Relaxed structures: RuNiSi4

Films of RuNiSi4 with (100) faces were cut to different thicknesses. Each has the bulk's composition, and bare surfaces. Indices refer to the conventional cell of the ordered crystal (C2/m). The in-plane lattice was held at the bulk's, and all atoms relaxed.

The (100) surface of RuNiSi4 (C2/m), 6.3 Å film, relaxed in PBE (VASP):
12
Lattice="3.8403 0 0 0 7.0042 0 0 0 17.872" pbc="T T F"
Si 1.92 1.304 6.67
Si 0 5.006 6.704
Ru 0 2.632 7.252
Ni 1.92 6.116 7.428
Si 0 0.274 8.102
Si 1.92 3.864 8.218
Si 0 2.571 9.654
Si 1.92 6.161 9.77
Ni 0 0.319 10.444
Ru 1.92 3.803 10.62
Si 1.92 1.429 11.168
Si 0 5.131 11.202

The (100) surface of RuNiSi4 (C2/m), 12.5 Å film, relaxed in PBE (VASP):
24
Lattice="3.8403 0 0 0 7.0042 0 0 0 24.1284" pbc="T T F"
Si 1.92 1.313 6.652
Si 0 4.995 6.673
Ru 0 2.637 7.269
Ni 1.92 6.109 7.41
Si 0 0.267 8.055
Si 1.92 3.874 8.224
Si 0 2.585 9.651
Si 1.92 6.067 9.714
Ni 0 0.266 10.386
Ru 1.92 3.784 10.753
Si 1.92 1.392 11.045
Si 0 5.196 11.382
Si 0 0.67 12.746
Si 1.92 4.475 13.084
Ru 1.92 2.083 13.375
Ni 0 5.601 13.742
Si 1.92 6.803 14.414
Si 0 3.281 14.478
Si 1.92 1.992 15.905
Si 0 5.599 16.073
Ni 1.92 6.762 16.718
Ru 0 3.23 16.86
Si 0 0.872 17.455
Si 1.92 4.553 17.477

The (100) surface of RuNiSi4 (C2/m), 18.8 Å film, relaxed in PBE (VASP):
36
Lattice="3.8403 0 0 0 7.0042 0 0 0 30.3849" pbc="T T F"
Si 1.92 1.311 6.652
Si 0 4.993 6.67
Ru 0 2.633 7.27
Ni 1.92 6.108 7.406
Si 0 0.266 8.07
Si 1.92 3.874 8.221
Si 0 2.585 9.648
Si 1.92 6.075 9.707
Ni 0 0.269 10.406
Ru 1.92 3.787 10.753
Si 1.92 1.401 11.055
Si 0 5.192 11.375
Si 0 0.699 12.748
Si 1.92 4.498 13.066
Ru 1.92 2.119 13.39
Ni 0 5.612 13.749
Si 1.92 6.826 14.345
Si 0 3.297 14.493
Si 1.92 2.001 15.892
Si 0 5.476 16.039
Ni 1.92 6.689 16.636
Ru 0 3.178 16.995
Si 0 0.799 17.319
Si 1.92 4.598 17.637
Si 1.92 0.106 19.01
Si 0 3.897 19.329
Ru 0 1.511 19.632
Ni 1.92 5.029 19.979
Si 1.92 2.712 20.737
Si 0 6.226 20.678
Si 0 1.423 22.164
Si 1.92 5.031 22.315
Ni 0 6.193 22.979
Ru 1.92 2.665 23.115
Si 1.92 0.305 23.715
Si 0 3.986 23.733
